Crystal record: MnNi2As (P4/mmm)

The starting structure is a calculated one from the Alexandria database (agm003169832).

Method
We optimised the atoms and lattice with plane-wave PBEsol in VASP, keeping the symmetry. For comparison we relaxed it with the machine-learned potential PET-OMat-S and r2SCAN (VASP).

Computing times, on virtual CPUs of a shared Intel Xeon server
Method | k-points | One run
PBEsol (VASP) | 11×11×6 | not given
r2SCAN (VASP) | 11×11×6 | not given
MS-B86bl (VASP) | 11×11×6 | not given
PET-OMat-S | n/a | under 1 s on 1 CPU
PBEsol+DMFT (w2dynamics) | 18×18×18 | 12 min on 8 CPUs
One run is the wall time to compute the 8-atom cell from scratch, at fixed geometry with those k-points, plus any analysis of its bands, orbitals and charges, which differs between methods. DMFT's k-points and times are for primitive cells, which can have fewer atoms, and one run covers its bands and all the iterations of its loop.

A machine-learned potential finds that this structure, once disturbed, distorts and gains at least 7 meV per atom. The formation energy's elemental references include antiferromagnetic fcc Mn. Bulk MnNi2As was computed with one antiparallel order, which can lower its symmetry. At its relaxed geometry under PBEsol, the parallel order ends about 150 meV per magnetic atom higher, and no other order was tried.

Structure
The crystal is tetragonal (P4/mmm). Its 8-atom cell in JSON:
{"lattice_angstrom": [[-3.5709, 0.0, 0.0], [0.0, -3.5709, 0.0], [0.0, 0.0, 7.275]], "species": ["Mn", "Mn", "Ni", "Ni", "Ni", "Ni", "As", "As"], "fractional": [[0.0, 0.0, 0.0], [0.0, 0.0, 0.5], [0.0, 0.5, 0.25], [0.5, 0.0, 0.25], [0.0, 0.5, 0.75], [0.5, 0.0, 0.75], [0.5, 0.5, 0.0], [0.5, 0.5, 0.5]]}

Properties
Property | PBEsol | PET-OMat-S | r2SCAN
Formation energy (eV/atom) | −0.213 | −0.157 | n/a
Spin moment per atom (μB) | 0.00 | n/a | 0.08
Volume per atom (Å³) | 11.60 | 12.08 | n/a
Bulk modulus (GPa) | n/a | 110 | n/a

It has no band gap in PBEsol, and the states at the Fermi level are mainly Ni d and Mn d. Dynamical mean-field theory (PBEsol+DMFT in w2dynamics; U = 6 eV and J = 0.76 eV on Mn d; U = 8.5 eV and J = 0.93 eV on Ni d; a static U of 2 eV on As p) describes the paramagnet at 600 K. Such results depend on U and J, and some true Mott insulators stay metals. The paramagnet is a bad metal, in which d electrons of Mn scatter too strongly to form quasiparticles, so it has no mass enhancement. It has unscreened d moments of up to 2.9 μB.

Stability
At 0 K, PET-OMat-S finds it unstable, with imaginary vibration in a supercell of 32 atoms (down to 57i cm⁻¹).